Ca3Au3PSb2 (P-62m)

Ca3Au3PSb2 was built from Ca3Ag3PSb2 (P-62m) by replacing Ag by Au.

Method
We optimised the atoms and lattice with plane-wave r2SCAN in VASP, keeping the symmetry. For comparison we relaxed it with PBEsol (VASP), the machine-learned potential PET-OMat-S and BEEF-vdW (VASP).

Computing times, on virtual CPUs of a shared Intel Xeon server
Method | k-points | One run
r2SCAN (VASP) | 5×5×6 | not given
r2SCAN (GPAW) | 5×5×6 | 11 min on 8 CPUs
PBEsol (VASP) | 5×5×6 | not given
BEEF-vdW (VASP) | 5×5×6 | not given
r2SCAN+rVV10 (VASP) | 5×5×6 | not given
B1WC (VASP) | 3×3×4 | not given
HSE06 (VASP) | 3×3×4 | not given
PET-OMat-S | n/a | under 1 s on 1 CPU
One run is the wall time to compute the 9-atom cell from scratch, at fixed geometry with those k-points, plus any analysis of its bands, orbitals and charges, which differs between methods.

A machine-learned potential finds that this structure, once disturbed, distorts and gains at least 62 meV per atom. The formation energy's elemental references include orthorhombic P. BEEF-vdW is a GGA with nonlocal correlation for dispersion forces, fitted with surface chemistry in mind.

Structure
The crystal is hexagonal (P-62m). Its primitive cell in fractional coordinates:
a, b, c = 7.315, 7.315, 4.443 Å; α, β, γ = 90°, 90°, 120°
P 0 0 0
Ca 0.3884 0 0
Ca 0.6116 0.6116 0
Ca 0 0.3884 0
Au 0.7549 0 0.5
Au 0.2451 0.2451 0.5
Au 0 0.7549 0.5
Sb 0.3333 0.6667 0.5
Sb 0.6667 0.3333 0.5

Properties
Property | r2SCAN | PBEsol | PET-OMat-S | BEEF-vdW
Formation energy (eV/atom) | −0.820 | −0.758 | −0.723 | −0.707
Volume per atom (Å³) | 22.88 | 22.03 | 23.41 | 23.94
Bulk modulus (GPa) | n/a | 72 | 61 | n/a
Shear modulus (GPa) | n/a | 31 | 22 | n/a
Debye temperature from elasticity (K) | n/a | 230 | 195 | n/a

It has no band gap in r2SCAN.

Stability
At 0 K, PBEsol finds it unstable, with imaginary vibration at the zone centre (down to 50i cm⁻¹).